Relaxed structures: CdIn2SnO6

A uniaxial stress strained CdIn2SnO6 along [1-100]. Positive strain is tensile. Indices refer to the conventional cell of the ordered crystal (R3). The atoms and the rest of the lattice relaxed, so that the only stress is the imposed one.

CdIn2SnO6 (R3), relaxed in r2SCAN+D3(BJ) (our DFT code):
{"group": "R3", "cell": {"a": 5.504, "c": 14.563}, "sites": [["Cd", "3a", 0, 0, 0.0006], ["In", "3a", 0, 0, 0.22], ["In", "3a", 0, 0, 0.7268], ["O", "9b", 0.0126, 0.3204, 0.1213], ["O", "9b", 0.0605, 0.6865, 0.2817], ["Sn", "3a", 0, 0, 0.5171]]}

CdIn2SnO6 (R3), relaxed in LDA (CP2K):
{"group": "R3", "cell": {"a": 5.49, "c": 14.446}, "sites": [["Cd", "3a", 0, 0, 0.9992], ["In", "3a", 0, 0, 0.221], ["In", "3a", 0, 0, 0.728], ["O", "9b", 0.0132, 0.3617, 0.7878], ["O", "9b", 0.0613, 0.6854, 0.2819], ["Sn", "3a", 0, 0, 0.5163]]}

CdIn2SnO6 (R3), -1.5% uniaxial strain along [1-100], relaxed in r2SCAN (our DFT code):
10
Lattice="-1.5593 2.7721 -4.8928 3.1456 -0.0037 -4.9034 -1.5592 -2.7792 -4.8968" pbc="T T T"
In 0.008 -0.004 -11.468
Cd -3.104 0.004 -9.771
O 0.129 -1.849 -8.006
O -1.619 0.816 -8.013
O 1.526 1.027 -8.011
Sn 0.018 -0.007 -7.089
O 1.303 -0.878 -5.66
O -1.371 -0.708 -5.656
O 0.105 1.553 -5.659
In 0.003 -0.008 -4.024

CdIn2SnO6 (R3), -1.5% uniaxial strain along [1-100], relaxed in PBEsol (our DFT code):
10
Lattice="-1.5599 2.7745 -4.884 3.1479 -0.0032 -4.8946 -1.5597 -2.7805 -4.8874" pbc="T T T"
In 0.009 -0.002 -11.441
Cd -3.105 0.005 -9.758
O 0.14 -1.855 -7.997
O -1.629 0.813 -8.004
O 1.528 1.038 -8.002
Sn 0.019 -0.006 -7.081
O 1.309 -0.874 -5.644
O -1.37 -0.715 -5.641
O 0.099 1.557 -5.645
In 0.003 -0.008 -4.009

CdIn2SnO6 (R3), -1.5% uniaxial strain along [1-100], relaxed in LDA (CP2K):
10
Lattice="-1.5524 2.7591 -4.8338 3.1309 -0.0038 -4.8442 -1.5522 -2.7663 -4.8379" pbc="T T T"
In 0.007 -0.004 -11.313
O 0.145 -1.834 -7.916
O -1.615 0.797 -7.921
O 1.506 1.032 -7.919
Sn 0.018 -0.007 -7.018
O 1.293 -0.865 -5.587
O -1.356 -0.708 -5.584
O 0.098 1.538 -5.586
Cd -1.538 -2.756 -4.84
In 0.003 -0.008 -3.955

CdIn2SnO6 (R3), +1.5% uniaxial strain along [1-100], relaxed in r2SCAN (our DFT code):
10
Lattice="-1.6261 2.742 -4.8604 3.2221 0.0027 -4.8488 -1.626 -2.7364 -4.8573" pbc="T T T"
In -0.01 0.001 -11.361
Cd 1.581 2.733 -9.708
O 0.108 -1.828 -7.946
O -1.687 0.815 -7.936
O 1.538 1.02 -7.94
Sn -0.019 0.006 -7.035
O 1.302 -0.849 -5.608
O -1.426 -0.688 -5.611
O 0.085 1.563 -5.607
In -0.004 0.008 -3.977

CdIn2SnO6 (R3), +1.5% uniaxial strain along [1-100], relaxed in PBEsol (our DFT code):
10
Lattice="-1.6272 2.7428 -4.8497 3.2239 0.0021 -4.8384 -1.6271 -2.7384 -4.8473" pbc="T T T"
In -0.01 0 -11.331
Cd 1.582 2.733 -9.691
O 0.116 -1.836 -7.935
O -1.697 0.809 -7.926
O 1.539 1.03 -7.929
Sn -0.02 0.005 -7.025
O 1.308 -0.845 -5.592
O -1.427 -0.695 -5.594
O 0.078 1.566 -5.59
In -0.004 0.008 -3.961

CdIn2SnO6 (R3), +1.5% uniaxial strain along [1-100], relaxed in LDA (CP2K):
10
Lattice="-1.6185 2.7292 -4.7995 3.2073 0.0027 -4.7882 -1.6184 -2.7237 -4.7964" pbc="T T T"
In -0.009 0.001 -11.202
O 0.121 -1.816 -7.851
O -1.681 0.794 -7.843
O 1.518 1.025 -7.847
Sn -0.019 0.005 -6.961
O 1.294 -0.835 -5.533
O -1.411 -0.685 -5.535
O 0.078 1.549 -5.533
Cd 3.192 -0.009 -4.808
In -0.004 0.008 -3.906

CdIn2SnO6 (R3), +3% uniaxial strain along [1-100], relaxed in r2SCAN (our DFT code):
10
Lattice="-1.6615 2.7251 -4.8486 3.2586 0.0046 -4.8242 -1.661 -2.715 -4.8431" pbc="T T T"
In -0.023 0.001 -11.317
Cd 1.566 2.706 -9.679
O 0.092 -1.817 -7.925
O -1.722 0.814 -7.903
O 1.541 1.015 -7.911
Sn -0.04 0.01 -7.013
O 1.3 -0.837 -5.588
O -1.457 -0.68 -5.594
O 0.072 1.565 -5.586
In -0.008 0.016 -3.958

CdIn2SnO6 (R3), +3% uniaxial strain along [1-100], relaxed in PBEsol (our DFT code):
10
Lattice="-1.6628 2.7251 -4.8369 3.2603 0.0033 -4.813 -1.6622 -2.7175 -4.8327" pbc="T T T"
In -0.023 -0.002 -11.286
Cd 1.567 2.705 -9.66
O 0.099 -1.826 -7.912
O -1.732 0.807 -7.891
O 1.542 1.024 -7.899
Sn -0.041 0.008 -7.002
O 1.307 -0.834 -5.571
O -1.458 -0.688 -5.576
O 0.066 1.567 -5.568
In -0.009 0.015 -3.942

CdIn2SnO6 (R3), +3% uniaxial strain along [1-100], relaxed in r2SCAN+D3(BJ) (our DFT code):
10
Lattice="-1.6565 2.7198 -4.8267 3.2531 0.0052 -4.8036 -1.656 -2.7086 -4.8205" pbc="T T T"
In -0.019 0.002 -11.264
Cd 1.566 2.701 -9.638
O 0.096 -1.813 -7.891
O -1.718 0.811 -7.87
O 1.54 1.015 -7.878
Sn -0.038 0.011 -6.984
O 1.299 -0.833 -5.561
O -1.452 -0.678 -5.567
O 0.073 1.564 -5.559
In -0.008 0.016 -3.937

CdIn2SnO6 (R3), +3% uniaxial strain along [1-100], relaxed in LDA (CP2K):
10
Lattice="-1.6536 2.7124 -4.7868 3.2438 0.0045 -4.763 -1.6531 -2.7025 -4.7814" pbc="T T T"
In -0.021 0 -11.157
O 0.105 -1.806 -7.827
O -1.716 0.793 -7.809
O 1.522 1.021 -7.818
Sn -0.04 0.009 -6.938
O 1.293 -0.823 -5.512
O -1.442 -0.677 -5.516
O 0.066 1.552 -5.511
Cd 3.214 -0.019 -4.79
In -0.009 0.016 -3.887

CdIn2SnO6 (R3), +3% uniaxial strain along [1-100], other dimensions held, relaxed in r2SCAN (our DFT code):
10
Lattice="-1.6399 2.7577 -4.8753 3.2799 0 -4.8753 -1.6399 -2.7577 -4.8753" pbc="T T T"
In 0.018 -0.007 -11.409
Cd 1.621 2.741 -9.759
O 0.12 -1.841 -7.978
O -1.691 0.822 -7.956
O 1.577 1.019 -7.969
Sn -0.006 0.002 -7.061
O 1.329 -0.86 -5.635
O -1.43 -0.696 -5.636
O 0.099 1.57 -5.633
In 0.005 0.008 -3.992

CdIn2SnO6 (R3), +3% uniaxial strain along [1-100], other dimensions held, relaxed in PBEsol (our DFT code):
10
Lattice="-1.6409 2.7594 -4.8655 3.2819 0 -4.8655 -1.6409 -2.7594 -4.8655" pbc="T T T"
In 0.018 -0.007 -11.381
Cd 1.622 2.743 -9.742
O 0.128 -1.848 -7.967
O 1.578 1.03 -7.959
O -1.701 0.817 -7.946
Sn -0.006 0.002 -7.052
O 1.336 -0.856 -5.62
O -1.431 -0.703 -5.619
O 0.093 1.574 -5.617
In 0.004 0.008 -3.977

CdIn2SnO6 (R3), +3% uniaxial strain along [1-100], other dimensions held, relaxed in LDA (CP2K):
10
Lattice="-1.6324 2.745 -4.8155 3.2647 0 -4.8155 -1.6324 -2.745 -4.8155" pbc="T T T"
In 0.018 -0.007 -11.254
O 0.132 -1.83 -7.884
O -1.687 0.802 -7.864
O 1.559 1.025 -7.878
Sn -0.006 0.002 -6.989
O 1.322 -0.847 -5.561
O -1.416 -0.694 -5.56
O 0.092 1.558 -5.56
Cd 3.246 -0.017 -4.842
In 0.004 0.008 -3.924
